Relaxed structures: MgSc4ZnO8

One point defect at a time was put into MgSc4ZnO8: O vacancy (next to 3 Sc and 1 Zn); Sc vacancy (6-fold site). The perfect cell has 28 atoms. Its lattice was held, and the atoms relaxed.

MgSc4ZnO8 (R3m), relaxed in HSE06:
{"group": "R3m", "cell": {"a": 6.202, "c": 14.882}, "sites": [["Mg", "3a", 0, 0, 0.4995], ["O", "3a", 0, 0, 0.2585], ["O", "3a", 0, 0, 0.7427], ["O", "9b", 0.0218, 0.5109, 0.2531], ["O", "9b", 0.178, 0.356, 0.079], ["Sc", "3a", 0, 0, 0.8783], ["Sc", "9b", 0.0038, 0.5019, 0.0009], ["Zn", "3a", 0, 0, 0.1221]]}

A neutral O vacancy (next to 3 Sc and 1 Zn) in MgSc4ZnO8 (R3m), 28-atom cell, relaxed in HSE06:
27
Lattice="-6.2019 0 0 -3.1009 -5.371 0 0 3.5807 9.9212" pbc="T T T"
Sc -6.202 -5.351 0.013
Sc -7.735 -2.695 0.013
Sc -4.668 -2.695 0.013
O -6.202 -3.581 1.138
O -3.101 -3.448 1.114
O -4.537 -0.961 1.114
O -1.665 -0.961 1.114
Zn -6.202 0 1.809
Mg -3.101 -1.79 2.466
Sc -6.202 -3.581 3.21
O -7.864 -2.621 3.738
O -4.54 -2.621 3.738
O -3.101 -0.128 3.738
O -6.202 0 3.81
Sc -7.73 -0.882 4.98
Sc -4.674 -0.882 4.98
Sc -6.202 1.765 4.98
O -3.101 -1.79 6.092
O -6.202 -1.665 6.121
O -4.76 0.832 6.121
O -1.442 0.832 6.121
Zn -3.101 1.79 7.103
Mg -6.202 0 7.394
Sc -3.101 -1.79 8.092
O -7.644 -0.832 8.733
O -4.76 -0.832 8.733
O -6.202 1.665 8.733

A neutral O vacancy (next to 3 Sc and 1 Zn) in MgSc4ZnO8 (R3m), 28-atom cell, relaxed in PBEsol:
27
Lattice="-6.1815 0 0 -3.0907 -5.3533 0 0 3.5689 9.8873" pbc="T T T"
Sc -6.181 -5.331 0.013
Sc -7.708 -2.688 0.013
Sc -4.655 -2.688 0.013
O -6.181 -3.569 1.133
O -3.091 -3.444 1.109
O -4.528 -0.955 1.109
O -1.654 -0.955 1.109
Zn -6.181 0 1.8
Mg -3.091 -1.784 2.457
Sc -6.181 -3.569 3.205
O -7.839 -2.612 3.723
O -4.524 -2.612 3.723
O -3.091 -0.13 3.723
O -6.181 0 3.788
Sc -7.705 -0.879 4.964
Sc -4.658 -0.879 4.964
Sc -6.181 1.759 4.964
O -3.091 -1.784 6.072
O -6.181 -1.669 6.1
O -4.736 0.835 6.1
O -1.446 0.835 6.1
Zn -3.091 1.784 7.104
Mg -6.181 0 7.369
Sc -3.091 -1.784 8.063
O -7.617 -0.829 8.701
O -4.746 -0.829 8.701
O -6.181 1.658 8.701

A neutral O vacancy (next to 3 Sc and 1 Zn) in MgSc4ZnO8 (R3m), 28-atom cell, relaxed in r2SCAN:
27
Lattice="-6.1991 0 0 -3.0995 -5.3686 0 0 3.579 9.9216" pbc="T T T"
Sc -6.199 -5.349 0.012
Sc -7.732 -2.694 0.012
Sc -4.666 -2.694 0.012
O -6.199 -3.579 1.137
O -3.1 -3.452 1.118
O -4.539 -0.958 1.118
O -1.66 -0.958 1.118
Zn -6.199 0 1.809
Mg -3.1 -1.79 2.466
Sc -6.199 -3.579 3.211
O -7.864 -2.618 3.733
O -4.534 -2.618 3.733
O -3.1 -0.133 3.733
O -6.199 0 3.801
Sc -7.727 -0.882 4.981
Sc -4.671 -0.882 4.981
Sc -6.199 1.764 4.981
O -3.1 -1.79 6.091
O -6.199 -1.671 6.127
O -4.752 0.836 6.127
O -1.447 0.836 6.127
Zn -3.1 1.79 7.126
Mg -6.199 0 7.395
Sc -3.1 -1.79 8.09
O -7.637 -0.83 8.727
O -4.761 -0.83 8.727
O -6.199 1.661 8.727

A neutral O vacancy (next to 3 Sc and 1 Zn) in MgSc4ZnO8 (R3m), 28-atom cell, relaxed in r2SCAN+D3(BJ)-ATM:
27
Lattice="-6.1899 0 0 -3.0949 -5.3606 0 0 3.5737 9.8911" pbc="T T T"
Sc -6.19 -5.342 0.01
Sc -7.721 -2.69 0.01
Sc -4.659 -2.69 0.01
O -6.19 -3.574 1.135
O -3.095 -3.448 1.115
O -4.533 -0.956 1.115
O -1.656 -0.956 1.115
Zn -6.19 0 1.802
Mg -3.095 -1.787 2.457
Sc -6.19 -3.574 3.203
O -7.853 -2.613 3.72
O -4.527 -2.613 3.72
O -3.095 -0.134 3.72
O -6.19 0 3.789
Sc -7.716 -0.881 4.965
Sc -4.664 -0.881 4.965
Sc -6.19 1.762 4.965
O -3.095 -1.787 6.073
O -6.19 -1.672 6.11
O -4.742 0.836 6.11
O -1.448 0.836 6.11
Zn -3.095 1.787 7.111
Mg -6.19 0 7.373
Sc -3.095 -1.787 8.066
O -7.625 -0.829 8.698
O -4.755 -0.829 8.698
O -6.19 1.657 8.698

A neutral Sc vacancy (6-fold site) in MgSc4ZnO8 (R3m), 28-atom cell, spin-polarized, relaxed in HSE06:
27
Lattice="-6.2019 0 0 -3.1009 -5.371 0 0 3.5807 9.9212" pbc="T T T"
O -1.703 -0.983 1.211
O -6.4 -3.695 1.255
O -2.986 -3.55 1.304
O -4.567 -0.811 1.304
Zn -6.343 -0.081 1.899
Mg -3.128 -1.806 2.486
Sc -6.241 -3.603 3.195
O -7.897 -2.634 3.759
O -4.564 -2.635 3.751
O -3.129 -0.152 3.759
O -6.226 -0.014 3.853
Sc -7.757 -0.898 4.989
Sc -4.685 -0.907 4.975
Sc -0.027 1.767 4.975
O -3.114 -1.798 6.064
O -6.22 -1.676 6.106
O -4.751 0.838 6.106
O -1.461 0.822 6.106
Zn -3.104 1.789 6.665
Mg -6.108 0.054 7.483
Sc -3.055 -1.764 8.097
O -4.743 -0.96 8.641
O -6.303 1.743 8.641
O -7.588 -0.8 8.748
O -2.928 1.89 8.667
Sc -6.083 -1.677 9.903
Sc -7.595 0.941 9.903

A neutral Sc vacancy (6-fold site) in MgSc4ZnO8 (R3m), 28-atom cell, spin-polarized, relaxed in PBEsol:
27
Lattice="-6.1815 0 0 -3.0907 -5.3533 0 0 3.5689 9.8873" pbc="T T T"
O -6.393 -3.691 1.229
O -1.657 -0.957 1.208
O -2.943 -3.533 1.284
O -4.531 -0.783 1.284
Zn -6.245 -0.037 1.83
Mg -3.135 -1.81 2.444
Sc -6.225 -3.594 3.179
O -4.557 -2.631 3.744
O -7.866 -2.62 3.762
O -3.111 -0.149 3.762
O -6.204 -0.013 3.837
Sc -7.731 -0.895 4.966
Sc -4.667 -0.902 4.951
Sc -0.024 1.762 4.951
O -3.106 -1.793 6.056
O -6.193 -1.675 6.104
O -4.721 0.843 6.093
O -1.457 0.827 6.104
Zn -3.097 1.781 6.728
Mg -6.107 0.043 7.45
Sc -3.05 -1.761 8.077
O -4.742 -0.929 8.617
O -6.266 1.712 8.617
O -2.881 1.905 8.649
O -7.58 -0.807 8.687
Sc -6.125 -1.749 9.87
Sc -7.668 0.923 9.87

A neutral Sc vacancy (6-fold site) in MgSc4ZnO8 (R3m), 28-atom cell, spin-polarized, relaxed in r2SCAN:
27
Lattice="-6.1991 0 0 -3.0995 -5.3686 0 0 3.579 9.9216" pbc="T T T"
O -1.689 -0.975 1.219
O -6.41 -3.701 1.252
O -2.978 -3.553 1.295
O -4.566 -0.802 1.295
Zn -6.314 -0.067 1.877
Mg -3.135 -1.81 2.473
Sc -6.243 -3.604 3.199
O -4.564 -2.635 3.747
O -7.9 -2.63 3.758
O -3.129 -0.158 3.758
O -6.225 -0.015 3.845
Sc -7.755 -0.899 4.987
Sc -4.685 -0.908 4.973
Sc -0.029 1.765 4.973
O -3.116 -1.799 6.071
O -6.217 -1.679 6.118
O -4.741 0.842 6.112
O -1.463 0.824 6.118
Zn -3.105 1.786 6.71
Mg -6.111 0.051 7.478
Sc -3.047 -1.759 8.1
O -4.739 -0.936 8.647
O -6.28 1.733 8.647
O -7.581 -0.798 8.73
O -2.903 1.903 8.666
Sc -6.098 -1.704 9.901
Sc -7.624 0.94 9.901

A neutral Sc vacancy (6-fold site) in MgSc4ZnO8 (R3m), 28-atom cell, spin-polarized, relaxed in r2SCAN+D3(BJ)-ATM:
27
Lattice="-6.1899 0 0 -3.0949 -5.3606 0 0 3.5737 9.8911" pbc="T T T"
O -6.395 -3.692 1.248
O -1.688 -0.975 1.218
O -2.978 -3.549 1.286
O -4.563 -0.804 1.286
Zn -6.305 -0.067 1.867
Mg -3.135 -1.81 2.462
Sc -6.234 -3.599 3.191
O -7.891 -2.627 3.744
O -4.557 -2.631 3.735
O -3.125 -0.16 3.744
O -6.215 -0.015 3.831
Sc -4.678 -0.907 4.958
Sc -1.555 -0.898 4.971
Sc -0.029 1.763 4.958
O -3.112 -1.796 6.054
O -6.208 -1.678 6.102
O -4.733 0.841 6.093
O -1.462 0.823 6.102
Zn -3.102 1.783 6.691
Mg -6.099 0.053 7.456
Sc -3.038 -1.754 8.079
O -4.728 -0.93 8.623
O -6.265 1.731 8.623
O -2.904 1.897 8.642
O -7.566 -0.795 8.701
Sc -6.088 -1.701 9.872
Sc -7.612 0.939 9.872
